Crystal record: MnNiAgAl (P4mm)

This crystal was modelled from MnNiAgGa (P4mm; itself made from MnZn by substitution) by replacing Ga by Al.

Method
GPAW relaxed the cell in PBE, with GPAW's PBE PAW data sets, plane waves to 600 eV, Gaussian smearing of 0.1 eV. That geometry also served for LAK (VASP).

Computing times, on virtual CPUs of a shared server
Method | k-points | One run
PBE (GPAW) | 13×13×6 | 84 s on 6 CPUs
LAK (VASP) | 13×13×6 | not given
One run is the wall time to compute the 4-atom cell from scratch, at fixed geometry with those k-points, plus any analysis of its bands, orbitals and charges, which differs between methods.

The density of states is a broadened average over interpolated bands, and can be 20% or more from the value at the Fermi level itself. The formation energy's elemental references include antiferromagnetic fcc Mn. The Fermi velocity is from interpolated bands, which at times puts it 10 to 20% too low. Bulk MnNiAgAl was computed with parallel spins. At its relaxed geometry under PBE, one antiparallel start ends about 85 meV per magnetic atom higher, and no other order was tried.

Structure
data_MnNiAgAl
_symmetry_space_group_name_H-M 'P4mm'
_symmetry_Int_Tables_number 99
_cell_length_a 2.819
_cell_length_b 2.819
_cell_length_c 7.02
_cell_angle_alpha 90
_cell_angle_beta 90
_cell_angle_gamma 90
loop_
_atom_site_label
_atom_site_fract_x
_atom_site_fract_y
_atom_site_fract_z
Mn1 0 0 0.5238
Ni1 0 0 0.9712
Al1 0.5 0.5 0.7658
Ag1 0.5 0.5 0.2392

Properties
Property | PBE | LAK
Formation energy (eV/atom) | −0.098 | n/a
Spin moment per atom (μB) | 0.77 | 0.86
Volume per atom (Å³) | 13.94 | n/a
Density of states at E_F (states/eV per atom) | 0.54 | 0.55
Mean Fermi velocity (10⁵ m/s) | 3.9 | 4.0

It has no band gap in PBE, and the states at the Fermi level are mainly Mn d and Ni d. The machine-learned potential MACE-MPA-0 has no result, as it relaxes the parent to another structure.